Relaxed structures: W2S3Te

In a sheet of W2S3Te, one W atom in 12 (next to 5 S and 1 Te) was replaced by V or Bi. All runs used one cell of 36 atoms, in which the atoms and the in-plane lattice relaxed.

A sheet of W2S3Te, relaxed in r2SCAN+D3(BJ):
36
Lattice="5.6066 9.7789 0 -11.2132 0 0 0 0 16.5527" pbc="T T F"
Te -10.276 1.63 6.527
Te -4.669 1.63 6.527
Te -4.669 4.889 6.527
Te 0.938 4.889 6.527
Te -4.669 8.149 6.527
Te 0.938 8.149 6.527
S -7.475 0 6.94
S -1.868 0 6.94
S -7.475 3.26 6.94
S -1.868 3.26 6.94
S -1.868 6.519 6.94
S 3.739 6.519 6.94
W -5.638 0 8.467
W -0.031 0 8.467
W -8.377 1.63 8.465
W -2.771 1.63 8.465
W -5.638 3.26 8.467
W -0.031 3.26 8.467
W -8.377 4.889 8.465
W -2.771 4.889 8.465
W -5.638 6.519 8.467
W -0.031 6.519 8.467
W -2.771 8.149 8.465
W 2.836 8.149 8.465
S -7.484 0 10.024
S -1.878 0 10.024
S -10.275 1.63 9.956
S -4.668 1.63 9.956
S -7.484 3.26 10.024
S -1.878 3.26 10.024
S -4.668 4.889 9.956
S 0.939 4.889 9.956
S -1.878 6.519 10.024
S 3.729 6.519 10.024
S -4.668 8.149 9.956
S 0.939 8.149 9.956

V substituting for W (next to 5 S and 1 Te) in a sheet of W2S3Te, 1 in 12, spin-polarized, relaxed in HSE06:
36
Lattice="5.6016 9.766 0 -11.2032 0 0 0 0 16.5527" pbc="T T F"
Te -4.689 1.628 6.536
Te -4.666 4.893 6.536
Te 0.949 4.869 6.544
Te 0.936 8.129 6.536
Te -4.652 8.152 6.544
Te -10.246 1.628 6.577
S -1.883 0.001 6.938
S -1.883 3.254 6.938
S -7.458 6.521 6.943
S -1.857 6.5 6.943
S -7.475 0.007 6.987
S -7.475 3.248 6.987
W -0.058 -0.001 8.467
V -8.347 1.628 8.474
W -2.788 1.628 8.458
W -5.627 3.269 8.471
W -0.058 3.256 8.467
W -8.354 4.901 8.472
W -2.771 4.884 8.461
W -5.624 6.524 8.467
W -0.022 6.497 8.467
W -2.752 8.12 8.472
W 2.83 8.137 8.461
W -0.025 9.752 8.471
S -10.26 1.628 9.882
S -7.473 0.001 9.983
S -1.898 0.003 10.011
S -4.676 1.628 9.951
S -7.473 3.254 9.983
S -1.898 3.253 10.011
S -4.659 4.896 9.95
S 0.946 4.869 9.95
S -1.865 6.494 10.016
S 3.737 6.527 10.016
S 0.943 8.125 9.95
S -4.656 8.153 9.95

V substituting for W (next to 5 S and 1 Te) in a sheet of W2S3Te, 1 in 12, spin-polarized, relaxed in r2SCAN+D3(BJ):
36
Lattice="5.6228 9.8037 0 -11.2456 0 0 0 0 16.5527" pbc="T T F"
Te -4.704 1.634 6.531
Te -4.684 4.91 6.527
Te 0.952 4.89 6.535
Te -4.671 8.181 6.535
Te 0.939 8.162 6.527
Te -10.28 1.634 6.565
S -1.887 0.002 6.937
S -1.887 3.266 6.937
S -7.488 6.545 6.943
S -1.865 6.527 6.943
S -7.507 0.013 6.985
S -7.507 3.255 6.985
V -8.382 1.634 8.477
W -2.794 1.634 8.46
W -5.651 3.281 8.473
W -0.056 3.27 8.468
W -8.387 4.918 8.472
W -2.781 4.902 8.462
W -5.647 6.548 8.468
W -0.024 6.524 8.468
W -2.764 8.154 8.472
W 2.842 8.169 8.462
W -0.028 9.79 8.473
W 5.567 9.801 8.468
S -10.292 1.634 9.885
S 0.948 4.889 9.95
S -4.675 8.182 9.95
S -7.505 0.006 9.99
S -1.902 0.003 10.018
S -4.693 1.634 9.951
S -7.505 3.261 9.99
S -1.902 3.265 10.018
S -4.677 4.914 9.951
S -1.873 6.522 10.022
S 3.749 6.55 10.022
S 0.946 8.157 9.951

Bi substituting for W (next to 5 S and 1 Te) in a sheet of W2S3Te, 1 in 12, spin-polarized, relaxed in HSE06:
36
Lattice="5.7392 9.9867 0 -11.4785 0 0 0 0 16.5527" pbc="T T F"
Te 0.733 1.664 6.542
Te -4.764 5.066 6.53
Te 0.975 8.25 6.53
Te -4.882 1.664 6.557
Te 1.021 4.913 6.606
Te -4.718 8.402 6.606
S -2.031 0.001 6.91
S -2.031 3.328 6.91
S -1.85 6.547 6.92
S 3.89 6.768 6.92
S -7.558 3.612 6.969
S -1.819 9.703 6.969
W -2.935 1.664 8.423
W -2.852 4.988 8.438
W -0.005 6.586 8.448
W -5.744 6.73 8.448
W 2.888 8.328 8.438
W -0.225 0.022 8.458
W -0.225 3.306 8.458
W -5.692 3.431 8.471
W -8.448 5.18 8.478
W -2.709 8.136 8.478
W 0.047 9.885 8.471
Bi -8.41 1.664 8.661
S -4.819 1.664 9.907
S 1.004 4.919 9.869
S -4.737 5.087 9.924
S 1.002 8.228 9.924
S -4.735 8.397 9.869
S -2.068 0.015 9.981
S 0.628 1.664 9.955
S -2.068 3.313 9.981
S -1.851 6.506 10.012
S 3.888 6.809 10.012
S -7.493 3.689 10.098
S -1.753 9.627 10.098

Bi substituting for W (next to 5 S and 1 Te) in a sheet of W2S3Te, 1 in 12, spin-polarized, relaxed in PBEsol:
36
Lattice="5.7041 9.9435 0 -11.4082 0 0 0 0 16.5527" pbc="T T F"
Te 0.723 1.657 6.527
Te -4.727 5.048 6.513
Te 0.978 8.21 6.513
Te -4.851 1.657 6.553
Te 1.012 4.888 6.587
Te -4.692 8.37 6.587
S -2.015 0 6.899
S -2.015 3.315 6.899
S -1.837 6.53 6.912
S -7.541 6.728 6.912
S -7.506 3.578 6.971
S -1.802 9.681 6.971
W -2.905 1.657 8.423
W -2.829 4.969 8.436
W 2.876 8.289 8.436
W -0.218 0.011 8.462
W -0.218 3.304 8.462
W -5.655 3.429 8.476
W -8.41 5.148 8.479
W 0.003 6.555 8.452
W -5.701 6.703 8.452
W -2.706 8.11 8.479
W 0.049 9.829 8.476
Bi -8.415 1.657 8.655
S -4.792 1.657 9.906
S 0.99 4.894 9.883
S -4.7 5.073 9.935
S 1.004 8.185 9.935
S -4.714 8.364 9.883
S -2.054 0.012 9.991
S 0.606 1.657 9.976
S -2.054 3.302 9.991
S -1.838 6.486 10.019
S 3.866 6.772 10.019
S -7.44 3.666 10.101
S -1.736 9.592 10.101

Bi substituting for W (next to 5 S and 1 Te) in a sheet of W2S3Te, 1 in 12, spin-polarized, relaxed in r2SCAN:
36
Lattice="5.7813 10.0579 0 -11.5627 0 0 0 0 16.5527" pbc="T T F"
Te 0.737 1.676 6.53
Te -4.794 5.106 6.522
Te 0.987 8.305 6.522
Te -4.919 1.676 6.554
Te 1.028 4.945 6.597
Te -4.754 8.466 6.597
S -2.045 0.002 6.913
S -2.045 3.35 6.913
S -1.862 6.597 6.922
S -7.644 6.814 6.922
S -7.612 3.634 6.97
S -1.831 9.776 6.97
W -2.955 1.676 8.425
W -2.868 5.024 8.439
W -0.003 6.629 8.448
W -5.784 6.781 8.448
W 2.913 8.387 8.439
W -0.227 0.022 8.46
W -0.227 3.33 8.46
W -5.738 3.463 8.472
W -8.511 5.213 8.48
W -2.729 8.197 8.48
W 0.044 9.948 8.472
Bi -8.482 1.676 8.661
S -4.86 1.676 9.902
S 1.01 4.95 9.869
S -4.77 5.128 9.921
S 1.012 8.283 9.921
S -4.771 8.46 9.869
S -2.081 0.015 9.986
S 0.631 1.676 9.961
S -2.081 3.338 9.986
S -1.864 6.556 10.016
S 3.918 6.854 10.016
S -7.548 3.709 10.105
S -1.767 9.702 10.105

Bi substituting for W (next to 5 S and 1 Te) in a sheet of W2S3Te, 1 in 12, spin-polarized, relaxed in r2SCAN+D3(BJ):
36
Lattice="5.7577 10.0203 0 -11.5154 0 0 0 0 16.5527" pbc="T T F"
Te 0.74 1.67 6.528
Te -4.775 5.085 6.518
Te 0.982 8.275 6.518
Te -4.899 1.67 6.551
Te 1.023 4.927 6.594
Te -4.734 8.433 6.594
S -2.035 0.002 6.91
S -2.035 3.338 6.91
S -1.856 6.573 6.919
S -7.613 6.787 6.919
S -7.583 3.616 6.969
S -1.825 9.744 6.969
W -2.943 1.67 8.425
W -2.858 5.005 8.438
W -0.002 6.606 8.448
W -5.76 6.754 8.448
W 2.9 8.355 8.438
W -0.223 0.021 8.46
W -0.223 3.319 8.46
W -5.713 3.448 8.472
W -8.479 5.193 8.479
W -2.721 8.168 8.479
W 0.045 9.912 8.472
Bi -8.451 1.67 8.663
S -4.84 1.67 9.905
S 1.005 4.933 9.872
S -4.75 5.107 9.925
S 1.007 8.253 9.925
S -4.753 8.427 9.872
S -2.072 0.015 9.988
S 0.631 1.67 9.966
S -2.072 3.325 9.988
S -1.857 6.532 10.018
S 3.901 6.828 10.018
S -7.518 3.693 10.107
S -1.761 9.668 10.107
